Relaxed structures: BaTiO3

The amount of Lu in BaTiO3 was varied, by putting it in place of one Ba atom in cells of 40 and 20 atoms. In each cell the atoms and the lattice relaxed.

BaTiO3 (Amm2), relaxed in HSE12:
{"group": "Amm2", "cell": {"a": 3.94, "b": 5.685, "c": 5.721}, "sites": [["Ba", "2a", 0, 0, 0.0099], ["O", "2a", 0, 0, 0.4919], ["O", "4e", 0.5, 0.2421, 0.7378], ["Ti", "2b", 0.5, 0, 0.5256]]}

Lu substituting for Ba in BaTiO3 (Amm2), 12.5% Lu, relaxed in r2SCAN (doubtful: the result may have an error that comes from the set-up or the analysis):
{"group": "Fmm2", "cell": {"a": 11.267, "b": 15.901, "c": 11.355}, "sites": [["Ba", "4a", 0, 0, 0.4974], ["Ba", "8b", 0.25, 0.25, 0.2488], ["Ba", "8c", 0, 0.25, 0.4969], ["Ba", "8d", 0.2468, 0, 0.2464], ["Lu", "4a", 0, 0, 0.9514], ["O", "4a", 0, 0, 0.2492], ["O", "4a", 0, 0, 0.759], ["O", "8b", 0.25, 0.25, 0.4975], ["O", "8c", 0, 0.2476, 0.7542], ["O", "8d", 0.2412, 0, 0.0049], ["O", "16e", 0.1174, 0.1152, 0.8848], ["O", "16e", 0.1228, 0.1264, 0.1285], ["O", "16e", 0.1249, 0.1243, 0.6297], ["O", "16e", 0.1293, 0.1231, 0.379], ["Ti", "8c", 0, 0.1221, 0.2404], ["Ti", "8c", 0, 0.1279, 0.7417], ["Ti", "16e", 0.2482, 0.1237, 0.9955]]}

Lu substituting for Ba in BaTiO3 (Amm2), 12.5% Lu, relaxed in PBEsol (doubtful: the result may have an error that comes from the set-up or the analysis):
{"group": "Fmm2", "cell": {"a": 11.178, "b": 15.814, "c": 11.257}, "sites": [["Ba", "4a", 0, 0, 0.498], ["Ba", "8b", 0.25, 0.25, 0.2494], ["Ba", "8c", 0, 0.2498, 0.9977], ["Ba", "8d", 0.2466, 0, 0.2469], ["Lu", "4a", 0, 0, 0.9521], ["O", "4a", 0, 0, 0.2494], ["O", "4a", 0, 0, 0.7574], ["O", "8b", 0.25, 0.25, 0.4971], ["O", "8c", 0, 0.2478, 0.7545], ["O", "8d", 0.2409, 0, 0.0049], ["O", "16e", 0.1174, 0.1152, 0.8832], ["O", "16e", 0.1234, 0.1268, 0.1276], ["O", "16e", 0.1255, 0.1244, 0.6283], ["O", "16e", 0.1282, 0.1232, 0.3777], ["Ti", "8c", 0, 0.1224, 0.2433], ["Ti", "8c", 0, 0.1277, 0.7434], ["Ti", "16e", 0.2484, 0.1239, 0.9975]]}

Lu substituting for Ba in BaTiO3 (Amm2), 12.5% Lu, relaxed in r2SCAN+rVV10 (doubtful: the result may have an error that comes from the set-up or the analysis):
{"group": "Fmm2", "cell": {"a": 11.213, "b": 15.866, "c": 11.29}, "sites": [["Ba", "4a", 0, 0, 0.4984], ["Ba", "8b", 0.25, 0.25, 0.2494], ["Ba", "8c", 0, 0.25, 0.9977], ["Ba", "8d", 0.247, 0, 0.247], ["Lu", "4a", 0, 0, 0.9536], ["O", "4a", 0, 0, 0.2492], ["O", "4a", 0, 0, 0.7589], ["O", "8b", 0.25, 0.25, 0.4977], ["O", "8c", 0, 0.2477, 0.7538], ["O", "8d", 0.2403, 0, 0.0041], ["O", "16e", 0.1176, 0.1156, 0.8834], ["O", "16e", 0.1228, 0.1261, 0.1274], ["O", "16e", 0.1252, 0.1241, 0.6285], ["O", "16e", 0.1284, 0.1233, 0.3777], ["Ti", "8c", 0, 0.1221, 0.2429], ["Ti", "8c", 0, 0.1278, 0.7433], ["Ti", "16e", 0.2482, 0.1239, 0.9971]]}

Lu substituting for Ba in BaTiO3 (Amm2), 12.5% Lu, relaxed in HSE06 (doubtful: the result may have an error that comes from the set-up or the analysis):
{"group": "Fmm2", "cell": {"a": 11.225, "b": 15.841, "c": 11.321}, "sites": [["Ba", "4a", 0, 0, 0.4973], ["Ba", "8b", 0.25, 0.25, 0.2486], ["Ba", "8c", 0, 0.2497, 0.9967], ["Ba", "8d", 0.247, 0, 0.2463], ["Lu", "4a", 0, 0, 0.952], ["O", "4a", 0, 0, 0.25], ["O", "4a", 0, 0, 0.7588], ["O", "8b", 0.25, 0.25, 0.4977], ["O", "8c", 0, 0.2474, 0.7541], ["O", "8d", 0.2419, 0, 0.0049], ["O", "16e", 0.118, 0.1154, 0.8847], ["O", "16e", 0.1225, 0.1261, 0.1287], ["O", "16e", 0.1246, 0.1244, 0.6297], ["O", "16e", 0.1295, 0.1233, 0.3792], ["Ti", "8c", 0, 0.1219, 0.2404], ["Ti", "8c", 0, 0.1281, 0.7414], ["Ti", "16e", 0.2486, 0.1238, 0.9953]]}

Lu substituting for Ba in BaTiO3 (Amm2), 25% Lu, spin-polarized, relaxed in r2SCAN (doubtful):
20
Lattice="-3.9318 5.6261 0 -3.9318 -5.6261 0 -3.9318 0 5.6815" pbc="T T T"
Lu -7.863 0 0.581
O -5.717 -4.28 1.328
O -6.079 -1.346 1.328
O -6.079 1.346 1.328
O -5.717 4.28 1.328
O -3.932 0 2.708
O -7.864 0 2.795
Ba -3.932 -2.788 2.856
Ti -9.88 0 2.934
Ti -5.847 0 2.933
Ba -3.932 2.788 2.856
O -5.947 -4.235 4.23
O -5.849 -1.391 4.23
O -5.849 1.391 4.23
O -5.947 4.235 4.23
O -7.864 -2.758 5.665
Ti -5.898 -2.813 5.669
Ba -7.864 0 5.679
O -7.864 2.758 5.665
Ti -5.898 2.813 5.669

Lu substituting for Ba in BaTiO3 (Amm2), 25% Lu, spin-polarized, relaxed in PBEsol (doubtful: the result may have an error that comes from the set-up or the analysis):
20
Lattice="-3.9121 5.5892 -0.0001 -3.9121 -5.5892 -0.0001 -3.912 0 5.642" pbc="T T T"
Lu -7.824 0 0.567
O -5.687 -4.254 1.325
O -6.05 -1.336 1.324
O -6.05 1.336 1.324
O -5.687 4.254 1.325
O -3.912 0 2.678
Ba -3.912 -2.769 2.838
O -7.824 0 2.785
Ba -3.912 2.769 2.838
Ti -9.827 0 2.9
Ti -5.821 0 2.901
O -5.92 -4.203 4.204
O -5.816 -1.386 4.205
O -5.816 1.386 4.205
O -5.92 4.203 4.204
Ti -5.866 -2.794 5.625
O -7.825 -2.732 5.629
Ba -7.824 0 5.634
O -7.825 2.732 5.629
Ti -5.866 2.794 5.625

Lu substituting for Ba in BaTiO3 (Amm2), 25% Lu, spin-polarized, relaxed in r2SCAN+rVV10 (doubtful: the result may have an error that comes from the set-up or the analysis):
{"group": "Fmm2", "cell": {"a": 7.846, "b": 11.211, "c": 11.311}, "sites": [["Ba", "4a", 0, 0, 0.4994], ["Ba", "8c", 0, 0.2478, 0.7512], ["Lu", "4a", 0, 0, 0.0489], ["O", "4a", 0, 0, 0.2457], ["O", "4a", 0, 0, 0.7387], ["O", "8c", 0, 0.2458, 0.4989], ["O", "16e", 0.2276, 0.1194, 0.1172], ["O", "16e", 0.2435, 0.1236, 0.8728], ["Ti", "8b", 0.25, 0.25, 0.4987], ["Ti", "8d", 0.2439, 0, 0.7573]]}
